Crystal record: LiCaInF6 (P-31c)

LiCaInF6 was derived from LiCaGaF6 (P-31c) by replacing Ga by In.

Method
Structure relaxed by PBE in the program Quantum ESPRESSO. Also run on that structure: the hybrid PBE0@PBE (GPAW) and r2SCAN (GPAW). Relaxed separately: the machine-learned potential PET-MAD-S 1.6.

Computing times, on virtual CPUs of a shared server
Method | k-points | One run
PBE (Quantum ESPRESSO) | 5×5×2 | not given
r2SCAN (GPAW) | 5×5×2 | 8.5 min on 6 CPUs
PBE0@PBE (GPAW) | 3×3×1 | 1.7 min on 4 CPUs
PET-MAD-S 1.6 | n/a | under 1 s on 1 CPU
One run is the wall time to compute the 18-atom cell from scratch, at fixed geometry with those k-points, plus any analysis of its bands, orbitals and charges, which differs between methods.

Structure
{"space_group": "P-31c (No. 163)", "abc_angstrom": [5.366, 5.366, 9.995], "angles": [90, 90, 120], "sites": [["Li", "2c", 0.3333, 0.6667, 0.25], ["F", "12i", 0.0031, 0.3481, 0.1364], ["Ca", "2b", 0, 0, 0], ["In", "2d", 0.6667, 0.3333, 0.25]]}

Li has 6 F at 2.08 Å; Ca has 6 F at 2.31 Å; In has 6 F at 2.10 Å.

Stability
At 0 K, PBE finds no imaginary vibration at the zone centre.

Properties
Property | Method and value
Band gap (eV) | PBE gives 5.50, PBE0@PBE gives 8.47, r2SCAN gives 6.30
Formation energy (eV/atom) | PBE gives −3.094, PET-MAD-S 1.6 gives −3.380
Volume per atom (Å³) | PBE gives 13.85, PET-MAD-S 1.6 gives 13.24
Mean static permittivity | PBE gives 7.5
Bulk modulus (GPa) | PBE gives 55, PET-MAD-S 1.6 gives 62
Harmonic-mean electron mass (m_e) | PBE gives 0.678
Mean electronic permittivity | PBE gives 2.19
Shear modulus (GPa) | PBE gives 26, PET-MAD-S 1.6 gives 28
Debye temperature from elasticity (K) | PBE gives 368, PET-MAD-S 1.6 gives 382
Highest TO phonon at Γ (cm⁻¹) | PBE gives 499, PET-MAD-S 1.6 gives 529

In PBE the gap is nearly direct; the valence edge is mainly F p.